Computed properties of K4AuHCl2 (P2/m)

K4AuHCl2 was derived from Cs4AuHCl2 (P2/m) by replacing Cs by K.

Method
We optimised the atoms and lattice with plane-wave HSE06 in our DFT code, keeping the symmetry. For comparison we relaxed it with r2SCAN (our DFT code) and the machine-learned potential MACE-MPA-0.

Computing times, on virtual CPUs of a shared AMD EPYC server
Method | k-points | One run
HSE06 (our DFT code) | 3×5×3 | 50 s on 2 CPUs
r2SCAN (our DFT code) | 3×5×3 | 30 s on 1 CPU
r2SCAN+D3(BJ)-ATM (our DFT code) | 3×5×3 | 15 s on 1 CPU
mTASK (VASP) | 3×5×3 | not given
r2SCAN0 (VASP) | 2×3×2 | not given
MACE-MPA-0 | n/a | under 1 s on 1 CPU
One run is the wall time to compute the 8-atom cell from scratch, at fixed geometry with those k-points, plus any analysis of its bands, orbitals and charges, which differs between methods.

Structure
data_K4AuHCl2
_symmetry_space_group_name_H-M 'P2/m'
_symmetry_Int_Tables_number 10
_cell_length_a 7.825
_cell_length_b 4.481
_cell_length_c 7.835
_cell_angle_alpha 90
_cell_angle_beta 109.17
_cell_angle_gamma 90
loop_
_atom_site_label
_atom_site_fract_x
_atom_site_fract_y
_atom_site_fract_z
H1 0 0.5 0.5
Cl1 0.5 0.5 0
Cl2 0.5 0 0.5
K1 0.2461 0 0.735
K2 0.257 0.5 0.2682
Au1 0 0 0

Stability
At 0 K, HSE06 finds no imaginary vibration at the zone centre.

Properties
Property | Method and value
Band gap (eV) | HSE06 gives 3.47, r2SCAN gives 2.93
Formation energy (eV/atom) | HSE06 gives −1.107, r2SCAN gives −1.218, MACE-MPA-0 gives −1.114
Volume per atom (Å³) | HSE06 gives 32.43, r2SCAN gives 31.32, MACE-MPA-0 gives 31.88
Bulk modulus (GPa) | MACE-MPA-0 gives 15
Harmonic-mean electron mass (m_e) | r2SCAN gives 0.552

mTASK in the program VASP disagrees on the band gap, giving 5.24 eV. r2SCAN0 typically makes a semiconductor's gap 0.7 eV too wide. The hybrid r2SCAN0 in the program VASP disagrees on the band gap, giving 4.42 eV.